Relaxed structures: WHfO4

In WHfO4 at 8 GPa, every W atom was replaced by Nb or Mo. Each began in the structure of WHfO4, and the atoms and the lattice relaxed at 8 GPa within its symmetry.

NbHfO4 (Cmmm), at 8 GPa, relaxed in PBEsol (Quantum ESPRESSO):
{"group": "Cmmm", "cell": {"a": 6.706, "b": 6.823, "c": 3.07}, "sites": [["Hf", "2b", 0, 0.5, 0], ["Nb", "2d", 0, 0, 0.5], ["O", "4h", 0.2019, 0.5, 0.5], ["O", "4i", 0, 0.1993, 0]]}

MoHfO4 (Cmmm), at 8 GPa, spin-polarized, relaxed in PBEsol (Quantum ESPRESSO):
{"group": "Cmmm", "cell": {"a": 6.585, "b": 6.587, "c": 3.176}, "sites": [["Hf", "2b", 0, 0.5, 0], ["Mo", "2d", 0, 0, 0.5], ["O", "4h", 0.1987, 0.5, 0.5], ["O", "4i", 0, 0.1877, 0]]}
